Relaxed structures from a DFT study of Na on Ti's site in Pb2ZrTiO6 (R3m)

They can include metastable forms and reference structures, such as a clean host or a free molecule. Learned potentials proposed many of the starting structures, and made any amorphous part.

A periodic cell (36 O, 12 Pb, 6 Ti and 6 Zr atoms), relaxed in HSE06:
60
Lattice="5.7339 -6.621 -4.7477 -2.867 8.2762 -4.7477 5.7339 6.621 4.7477" pbc="T T T"
O 4.223 2.4 -7.621
Ti 2.889 1.666 -6.23
O 5.794 -1.658 -5.32
O 4.276 0.808 -5.313
O 2.883 3.31 -5.326
O 1.4 5.779 -5.309
O 4.282 5.825 -5.323
O 7.13 5.762 -5.312
Pb 5.73 -6.612 -4.747
Pb 0.059 3.309 -4.736
Pb 5.796 3.325 -4.746
Zr 5.718 0.008 -3.86
Zr 2.9 4.967 -3.853
Zr 8.639 4.966 -3.859
O 4.237 -0.915 -2.864
O 7.261 -0.843 -2.877
O 5.742 1.755 -2.873
O 7.129 4.049 -2.884
O 1.394 4.053 -2.875
O 4.421 4.11 -2.866
O 2.809 6.722 -2.872
O 8.536 6.714 -2.874
O 4.221 9.032 -2.873
O 1.518 9.078 -2.876
O 7.247 9.072 -2.873
Pb 5.775 -3.28 -2.403
Pb 2.789 1.647 -2.419
Pb 8.518 1.678 -2.413
Pb 0.072 6.649 -2.405
Pb 5.821 6.646 -2.414
Ti 2.879 -1.659 -1.478
Ti 8.614 -1.648 -1.481
Ti -0.021 3.313 -1.477
Ti 5.709 3.315 -1.482
Ti 2.888 8.279 -1.482
O 2.883 0.001 -0.579
O 8.621 -0.009 -0.571
O 1.416 2.461 -0.575
O 4.304 2.515 -0.559
O 7.153 2.459 -0.58
O 10.035 2.509 -0.563
O 5.792 4.963 -0.575
O 4.273 7.435 -0.563
O 1.429 7.478 -0.569
O 7.163 7.485 -0.571
O 2.875 9.933 -0.583
O 4.279 12.452 -0.581
Pb 5.733 0.021 0.004
Pb 2.827 4.957 0.009
Pb 8.57 4.987 0.009
Zr 2.866 1.65 0.88
Zr 8.6 1.665 0.887
Zr 5.709 6.618 0.887
O 2.795 3.4 1.872
O 8.533 3.417 1.875
O 4.234 5.693 1.885
O 7.268 5.793 1.862
O 5.739 8.372 1.877
O 4.417 10.729 1.886
Pb 5.747 3.318 2.336

A periodic cell (36 O, 12 Pb, 6 Ti and 6 Zr atoms), relaxed in DD-RSH-CAM:
60
Lattice="5.7339 -6.621 -4.7477 -2.867 8.2762 -4.7477 5.7339 6.621 4.7477" pbc="T T T"
O 4.2 2.43 -7.616
Ti 2.927 1.652 -6.232
O 5.777 -1.66 -5.314
O 4.285 0.858 -5.298
O 2.817 3.318 -5.333
O 1.414 5.805 -5.329
O 4.318 5.821 -5.307
O 7.158 5.819 -5.335
Pb 2.875 -1.673 -4.718
Pb 0.123 3.306 -4.73
Pb 5.87 3.301 -4.739
Pb 2.8 8.287 -4.71
Zr 5.737 0.005 -3.86
Zr 2.938 4.966 -3.861
Zr 8.692 4.969 -3.865
O 4.236 -0.879 -2.872
O 7.292 -0.825 -2.887
O 5.814 1.773 -2.888
O 1.391 4.087 -2.895
O 4.401 4.07 -2.863
O 7.092 4.168 -2.905
O 2.789 6.715 -2.877
O 8.521 6.729 -2.873
O 1.459 9.034 -2.897
O 4.179 9.058 -2.86
O 7.24 9.092 -2.899
Pb 5.603 -3.353 -2.405
Pb 8.583 1.622 -2.389
Pb 2.805 1.713 -2.388
Pb 5.958 6.515 -2.436
Pb 0.201 6.687 -2.414
Ti 8.581 -1.664 -1.481
Ti 2.87 -1.621 -1.482
Ti -0.016 3.341 -1.483
Ti 5.721 3.294 -1.485
Ti 2.943 8.296 -1.473
O 2.877 -0.001 -0.583
O 8.626 0.014 -0.59
O 1.449 2.483 -0.595
O 4.337 2.482 -0.565
O 7.18 2.5 -0.589
O 10.073 2.491 -0.572
O 5.777 4.961 -0.596
O 1.432 7.473 -0.588
O 7.181 7.459 -0.595
O 2.818 9.937 -0.566
O 4.299 12.433 -0.589
O 4.261 7.466 -0.534
Pb 11.41 0.037 0.012
Pb 2.872 5.02 0.026
Zr 8.559 1.641 0.891
Zr 2.829 1.683 0.897
Zr 5.752 6.631 0.867
O 2.876 3.427 1.877
O 8.641 3.406 1.854
O 4.258 5.736 1.857
O 7.261 5.727 1.855
O 5.8 8.371 1.855
O 4.418 10.707 1.889
Pb 5.694 3.405 2.358

A periodic cell (1 Na, 36 O, 12 Pb, 5 Ti and 6 Zr atoms, charge +2, net moment 1 μB), relaxed in HSE06:
60
Lattice="5.7339 -6.621 -4.7477 -2.867 8.2762 -4.7477 5.7339 6.621 4.7477" pbc="T T T"
O 4.174 2.563 -7.896
Pb 2.68 4.556 -7.403
Na 2.829 1.683 -6.411
O 5.587 -1.592 -5.26
O 2.395 3.646 -5.345
O 7.094 5.763 -5.31
O 4.347 5.816 -5.097
Pb 5.984 3.198 -4.975
O 1.257 6.211 -5.039
O 4.171 0.881 -4.895
Pb 0.099 3.376 -4.884
Pb 8.511 8.237 -4.74
O 3.015 1.013 -4.343
Zr 8.667 4.905 -3.944
Zr 2.806 4.994 -3.94
Zr 5.868 -0.081 -3.717
O 0.687 1.674 -3.179
O 6.788 4.147 -3.037
O 1.363 8.882 -2.963
O 7.132 9.121 -3.022
O 1.12 4.325 -2.899
O 8.278 6.528 -2.907
O 4.279 -0.974 -2.801
O 7.365 -0.929 -2.837
O 3.907 3.626 -2.823
Pb 5.958 6.376 -2.785
O 4.074 9.091 -2.792
O 5.844 1.657 -2.684
O 2.771 6.675 -2.69
Pb 0.265 6.701 -2.612
Pb 8.67 1.551 -2.414
Pb 2.663 1.969 -2.304
Ti 2.924 -1.576 -1.643
Ti 5.768 3.22 -1.549
Ti -0.101 3.545 -1.497
Ti 2.956 8.201 -1.465
Ti 8.527 -1.736 -1.441
O 2.816 0.322 -0.946
O 1.546 2.793 -0.674
O 5.793 5.086 -0.704
O 8.516 0.003 -0.567
O 10.131 2.44 -0.617
O 7.258 2.676 -0.597
O 2.588 9.901 -0.593
O 4.395 2.577 -0.482
O 1.316 7.477 -0.497
O 4.258 12.399 -0.548
O 4.288 7.564 -0.407
Pb 5.589 -0.066 -0.078
Pb 8.586 4.73 -0.068
Pb 2.92 4.922 -0.058
Zr 8.433 1.563 0.869
Zr 2.891 1.74 0.856
Zr 5.696 6.482 0.854
O 7.229 5.552 1.775
O 2.919 3.426 1.927
O 8.691 3.361 1.927
O 4.25 10.51 1.92
O 4.298 5.798 1.959
Pb 5.761 3.375 2.34

A periodic cell (1 Na, 36 O, 12 Pb, 5 Ti and 6 Zr atoms, charge -2, net moment 1 μB), relaxed in HSE06:
60
Lattice="5.7339 -6.621 -4.7477 -2.867 8.2762 -4.7477 5.7339 6.621 4.7477" pbc="T T T"
Pb 2.709 4.905 -7.111
Na 2.908 1.669 -6.26
O 7.071 5.631 -5.373
O 4.34 0.357 -5.277
O 4.269 5.924 -5.259
O 6.004 -1.78 -5.182
O 2.707 3.582 -5.236
O 1.364 5.891 -5.245
Pb 0.342 3.178 -4.874
Pb 2.937 -1.546 -4.798
Pb 2.819 8.232 -4.772
Pb 5.806 3.344 -4.742
Pb 8.555 8.247 -4.7
Zr 8.676 4.911 -3.915
Zr 5.765 -0.03 -3.821
Zr 2.891 4.996 -3.795
O 7.302 9.289 -3.058
O 8.241 6.622 -3.047
O -1.155 8.604 -3.012
O 4.284 -0.986 -2.871
O 7.374 -0.792 -2.863
O 5.613 1.729 -2.884
O 7.143 3.965 -2.9
O 4.446 4.163 -2.869
O 2.654 6.806 -2.871
O 1.661 9.277 -2.95
O 1.43 3.983 -2.798
O 4.326 8.947 -2.788
O -1.242 4.479 -2.703
Pb 5.966 6.728 -2.454
Pb 2.955 1.64 -2.446
Pb 8.683 1.627 -2.405
Pb -0.161 6.663 -2.291
Ti 8.561 -1.663 -1.48
Ti 2.85 -1.648 -1.481
Ti 0.058 3.317 -1.456
Ti 5.753 3.364 -1.492
Ti 2.902 8.253 -1.496
O 3.062 0.067 -0.691
O 1.268 7.541 -0.664
O 8.693 0.002 -0.582
O 1.368 2.324 -0.557
O 7.089 2.421 -0.574
O 4.253 2.58 -0.621
O 9.943 2.638 -0.629
O 5.796 4.948 -0.553
O 2.849 9.916 -0.561
O 4.248 12.536 -0.555
O 6.794 7.572 -0.522
O 4.03 7.342 -0.434
Pb 2.854 4.955 -0.008
Zr 2.911 1.652 0.818
Zr 8.538 1.72 0.864
Zr 5.714 6.624 0.919
O 2.745 3.356 1.869
O 4.264 5.594 1.906
O 7.308 5.866 1.867
O 5.527 8.408 1.885
O 8.57 3.409 1.951
Pb 5.603 3.305 2.307

A periodic cell (1 Na, 36 O, 12 Pb, 5 Ti and 6 Zr atoms, charge +2, net moment 1 μB), relaxed in DD-RSH-CAM:
60
Lattice="5.7339 -6.621 -4.7477 -2.867 8.2762 -4.7477 5.7339 6.621 4.7477" pbc="T T T"
O 4.151 2.602 -7.927
Pb 2.667 4.547 -7.397
Na 2.848 1.685 -6.426
O 2.385 3.66 -5.345
O 7.078 5.737 -5.312
O 5.613 -1.584 -5.241
O 4.339 5.832 -5.103
O 1.247 6.216 -5.058
Pb 6.005 3.194 -4.958
O 4.197 0.878 -4.91
Pb 0.128 3.37 -4.857
Pb 2.707 8.208 -4.788
Pb 8.488 8.259 -4.737
O 3.058 1.049 -4.36
Zr 8.687 4.914 -3.939
Zr 2.806 4.993 -3.941
Zr 5.863 -0.077 -3.696
O 0.729 1.642 -3.232
O 6.804 4.13 -3.023
O 1.341 8.894 -2.97
O 7.131 9.138 -3.024
O 1.123 4.32 -2.898
O 8.27 6.53 -2.928
O 4.265 -0.973 -2.816
O 7.365 -0.917 -2.819
O 3.89 3.623 -2.834
Pb 5.983 6.347 -2.784
O 4.07 9.073 -2.779
O 5.826 1.662 -2.699
O 2.739 6.694 -2.711
Pb 0.278 6.725 -2.59
Pb 8.687 1.569 -2.369
Pb 2.672 1.967 -2.306
Ti 2.916 -1.564 -1.637
Ti 5.775 3.206 -1.544
Ti -0.089 3.571 -1.488
Ti 8.522 -1.734 -1.437
Ti 2.96 8.194 -1.447
O 2.797 0.315 -0.969
O 1.54 2.789 -0.702
O 5.791 5.054 -0.701
O 8.528 -0.002 -0.561
O 10.149 2.447 -0.635
O 7.246 2.638 -0.595
O 2.602 9.887 -0.578
O 4.245 12.407 -0.567
O 4.378 2.563 -0.513
O 1.334 7.468 -0.5
O 4.28 7.537 -0.41
Pb 8.593 4.726 -0.029
Pb 2.904 4.937 -0.024
Zr 2.886 1.755 0.843
Zr 5.695 6.458 0.845
Zr 8.416 1.552 0.892
O 7.22 5.534 1.764
O 2.902 3.433 1.916
O 8.673 3.356 1.92
O 4.302 5.778 1.949
O 4.27 10.542 1.931
Pb 5.75 3.391 2.36
